Relaxed structures: Rh2Pd3

Films of Rh2Pd3 were cut with (0001) or (10-11) faces. Each has the bulk's composition, and bare surfaces. Indices refer to the conventional cell of the ordered crystal (R-3m). On the cubic axes of the simpler crystal in which Rh and Pd aren't told apart, (0001) is of the type {111} and (10-11) is of the type {733}. The in-plane lattice was held at the bulk's, and all atoms relaxed.

Rh2Pd3 (R-3m), relaxed in r2SCAN+D3(BJ):
{"group": "R-3m", "cell": {"a": 2.723, "c": 33.191}, "sites": [["Pd", "3a", 0, 0, 0], ["Pd", "6c", 0, 0, 0.4018], ["Rh", "6c", 0, 0, 0.1982]]}

The (0001) surface of Rh2Pd3 (R-3m), 11.1 Å film, relaxed in r2SCAN:
5
Lattice="2.7365 0 0 -1.3682 2.3698 0 0 0 21.9572" pbc="T T F"
Rh 0 0 6.528
Pd 1.368 0.79 8.71
Pd 0 1.58 10.979
Pd 0 0 13.247
Rh 1.368 0.79 15.429

The (0001) surface of Rh2Pd3 (R-3m), 11.1 Å film, relaxed in PBEsol:
5
Lattice="2.716 0 0 -1.358 2.3521 0 0 0 21.9572" pbc="T T F"
Rh 0 0 6.561
Pd 1.358 0.784 8.728
Pd 0 1.568 10.979
Pd 0 0 13.229
Rh 1.358 0.784 15.396

The (0001) surface of Rh2Pd3 (R-3m), 11.1 Å film, relaxed in r2SCAN+D3(BJ):
5
Lattice="2.7229 0 0 -1.3614 2.3581 0 0 0 21.9572" pbc="T T F"
Rh 0 0 6.535
Pd 1.361 0.786 8.719
Pd 0 1.572 10.979
Pd 0 0 13.238
Rh 1.361 0.786 15.422

The (10-11) surface of Rh2Pd3 (R-3m), 9.4 Å film, relaxed in r2SCAN:
20
Lattice="11.2327 -0.0018 0 -0.3329 2.7161 0 0 0 21.9236" pbc="T T F"
Pd 2.445 0.3 6.539
Rh 6.447 2.169 7.161
Pd 0.029 1.382 7.376
Rh 4.622 0.566 7.938
Pd 8.867 2.465 8.183
Pd 2.347 1.666 8.895
Rh 6.87 0.842 9.34
Pd 0.307 0.038 9.771
Rh 4.646 1.948 10.312
Pd 9.207 1.128 10.649
Pd 2.691 0.33 11.274
Rh 6.918 2.226 11.612
Pd 0.358 1.422 12.153
Rh 5.028 0.616 12.584
Pd 9.217 2.508 13.029
Pd 2.697 1.709 13.741
Rh 7.276 0.892 13.985
Pd 0.635 0.078 14.548
Rh 5.117 2.006 14.762
Pd 9.453 1.159 15.384

The (10-11) surface of Rh2Pd3 (R-3m), 9.4 Å film, relaxed in PBEsol:
20
Lattice="11.1632 0 0 -0.3304 2.6958 0 0 0 21.9236" pbc="T T F"
Pd 2.402 0.294 6.586
Rh 6.417 2.155 7.174
Pd 0.024 1.371 7.415
Rh 4.594 0.563 7.954
Pd 8.811 2.448 8.216
Pd 2.332 1.654 8.913
Rh 6.837 0.838 9.351
Pd 0.306 0.038 9.783
Rh 4.619 1.934 10.303
Pd 9.151 1.122 10.654
Pd 2.673 0.328 11.27
Rh 6.874 2.211 11.621
Pd 0.355 1.412 12.14
Rh 4.987 0.611 12.573
Pd 9.162 2.491 13.011
Pd 2.682 1.697 13.708
Rh 7.23 0.886 13.969
Pd 0.637 0.078 14.508
Rh 5.076 1.99 14.75
Pd 9.422 1.155 15.338

The (10-11) surface of Rh2Pd3 (R-3m), 9.4 Å film, relaxed in r2SCAN+D3(BJ):
20
Lattice="11.1749 -0.002 0 -0.3312 2.7026 0 0 0 21.9236" pbc="T T F"
Pd 2.442 0.299 6.533
Rh 6.431 2.16 7.159
Pd 0.034 1.376 7.373
Rh 4.604 0.564 7.94
Pd 8.833 2.454 8.195
Pd 2.336 1.658 8.892
Rh 6.842 0.839 9.343
Pd 0.308 0.038 9.772
Rh 4.622 1.938 10.309
Pd 9.164 1.123 10.657
Pd 2.672 0.327 11.267
Rh 6.883 2.215 11.614
Pd 0.353 1.415 12.152
Rh 4.994 0.612 12.581
Pd 9.169 2.495 13.032
Pd 2.672 1.699 13.728
Rh 7.232 0.886 13.983
Pd 0.627 0.077 14.55
Rh 5.074 1.994 14.765
Pd 9.394 1.151 15.39
